Computed properties of Zr2FePtSbAs (Cc)

Zr2FePtSbAs was modelled from Zr2FePtSb2 (I-42d) by replacing 50% of the Sb by As in an ordered pattern.

VASP relaxed the cell in HSE06, with PBE PAW potentials (Fe, As, Zr_sv, Sb_GW, Pt), a 450 eV cutoff, Gaussian smearing of 0.02 eV, 25% exact exchange screened at 0.2 1/Å, and energies, forces and stresses corrected to twice the k-points along each axis by r2SCAN's change. That geometry also served for MS0 (VASP). A copy was also relaxed with r2SCAN (VASP) and the machine-learned potential MACE-MPA-0.

Computing times, on virtual CPUs of a shared Intel Xeon server
Method | k-points | One run
HSE06 (VASP) | 3×3×3 | 23 min on 16 CPUs
r2SCAN (VASP) | 5×5×5 | 5.1 min on 4 CPUs
MS0 (VASP) | 5×5×5 | 16 min on 2 CPUs
MACE-MPA-0 | n/a | under 1 s on 1 CPU
One run is the wall time to compute the 12-atom cell from scratch, at fixed geometry with those k-points, plus any analysis of its bands, orbitals and charges, which differs between methods. Semilocal runs correct the energies, forces and stresses of HSE06 (VASP) for a coarse k-mesh, and a single run's time leaves them out.

The properties listed below are for a state with no moment on Fe. Spin-orbit coupling is left out of the properties listed below, though the crystal holds Pt and Sb. MS0 is the first meta-GGA “made simple”. MS0 typically makes a semiconductor's gap 0.6 eV too narrow. The HSE06 k-mesh is coarse, which can put its gap about 0.05 eV off.

Band gap (eV): HSE06 gives 1.62, r2SCAN gives 1.23, MS0 gives 1.20
Formation energy (eV/atom): HSE06 gives −0.766, r2SCAN gives −0.841, MACE-MPA-0 gives −0.741
Volume per atom (Å³): HSE06 gives 18.79, r2SCAN gives 19.16, MACE-MPA-0 gives 19.14
Bulk modulus (GPa): MACE-MPA-0 gives 150

In HSE06 the gap is indirect.

At 0 K, MACE-MPA-0 finds no imaginary vibration at the zone centre. Its HSE06 energy of mixing from Zr2FePtSb2 and Zr2FePtAs2 in the I-42d structure is +21 meV/atom.

The crystal is monoclinic, Cc (No. 9), with a = 8.653 Å, b = 8.653 Å, c = 7.376 Å, β = 125.3°. Its sites are Fe 4a (0.379, 0.370, 0.500); Zr 4a (0.006, 0.364, 0.243), 4a (0.496, 0.380, 0.257); As 4a (0.240, 0.134, 0.250); Sb 4a (0.257, 0.617, 0.250); Pt 4a (0.372, 0.122, 0.000).